Relaxed structures: MoNi

Biaxial strain was applied to MoNi in the (001) plane. Positive strain is tensile. The atoms and the rest of the lattice relaxed, so that the only stress is the imposed one.

MoNi (P4/mmm), relaxed in r2SCAN (VASP):
{"group": "P4/mmm", "cell": {"a": 2.622, "c": 3.761}, "sites": [["Mo", "1a", 0, 0, 0], ["Ni", "1d", 0.5, 0.5, 0.5]]}

MoNi (P4/mmm), -0.8% biaxial strain in the (001) plane, relaxed in r2SCAN (VASP):
{"group": "P4/mmm", "cell": {"a": 2.602, "c": 3.802}, "sites": [["Mo", "1a", 0, 0, 0], ["Ni", "1d", 0.5, 0.5, 0.5]]}

MoNi (P4/mmm), -0.8% biaxial strain in the (001) plane, relaxed in PBEsol (VASP):
{"group": "P4/mmm", "cell": {"a": 2.586, "c": 3.789}, "sites": [["Mo", "1a", 0, 0, 0], ["Ni", "1d", 0.5, 0.5, 0.5]]}

MoNi (P4/mmm), -0.8% biaxial strain in the (001) plane, relaxed in LDA (CP2K):
{"group": "P4/mmm", "cell": {"a": 2.571, "c": 3.746}, "sites": [["Mo", "1a", 0, 0, 0], ["Ni", "1d", 0.5, 0.5, 0.5]]}

MoNi (P4/mmm), +0.8% biaxial strain in the (001) plane, relaxed in r2SCAN (VASP):
{"group": "P4/mmm", "cell": {"a": 2.644, "c": 3.725}, "sites": [["Mo", "1a", 0, 0, 0], ["Ni", "1d", 0.5, 0.5, 0.5]]}

MoNi (P4/mmm), +0.8% biaxial strain in the (001) plane, relaxed in PBEsol (VASP):
{"group": "P4/mmm", "cell": {"a": 2.628, "c": 3.709}, "sites": [["Mo", "1a", 0, 0, 0], ["Ni", "1d", 0.5, 0.5, 0.5]]}

MoNi (P4/mmm), +0.8% biaxial strain in the (001) plane, relaxed in LDA (CP2K):
{"group": "P4/mmm", "cell": {"a": 2.612, "c": 3.666}, "sites": [["Mo", "1a", 0, 0, 0], ["Ni", "1d", 0.5, 0.5, 0.5]]}

MoNi (P4/mmm), +1.6% biaxial strain in the (001) plane, relaxed in r2SCAN (VASP):
{"group": "P4/mmm", "cell": {"a": 2.665, "c": 3.695}, "sites": [["Mo", "1a", 0, 0, 0], ["Ni", "1d", 0.5, 0.5, 0.5]]}

MoNi (P4/mmm), +1.6% biaxial strain in the (001) plane, relaxed in PBEsol (VASP):
{"group": "P4/mmm", "cell": {"a": 2.649, "c": 3.676}, "sites": [["Mo", "1a", 0, 0, 0], ["Ni", "1d", 0.5, 0.5, 0.5]]}

MoNi (P4/mmm), +1.6% biaxial strain in the (001) plane, relaxed in LDA (CP2K):
{"group": "P4/mmm", "cell": {"a": 2.633, "c": 3.633}, "sites": [["Mo", "1a", 0, 0, 0], ["Ni", "1d", 0.5, 0.5, 0.5]]}

MoNi (P4/mmm), +1.6% biaxial strain in the (001) plane, other dimensions held, relaxed in r2SCAN (VASP):
{"group": "P4/mmm", "cell": {"a": 2.665, "c": 3.761}, "sites": [["Mo", "1a", 0, 0, 0], ["Ni", "1d", 0.5, 0.5, 0.5]]}

MoNi (P4/mmm), +1.6% biaxial strain in the (001) plane, other dimensions held, relaxed in PBEsol (VASP):
{"group": "P4/mmm", "cell": {"a": 2.649, "c": 3.746}, "sites": [["Mo", "1a", 0, 0, 0], ["Ni", "1d", 0.5, 0.5, 0.5]]}

MoNi (P4/mmm), +1.6% biaxial strain in the (001) plane, other dimensions held, relaxed in LDA (CP2K):
{"group": "P4/mmm", "cell": {"a": 2.633, "c": 3.704}, "sites": [["Mo", "1a", 0, 0, 0], ["Ni", "1d", 0.5, 0.5, 0.5]]}
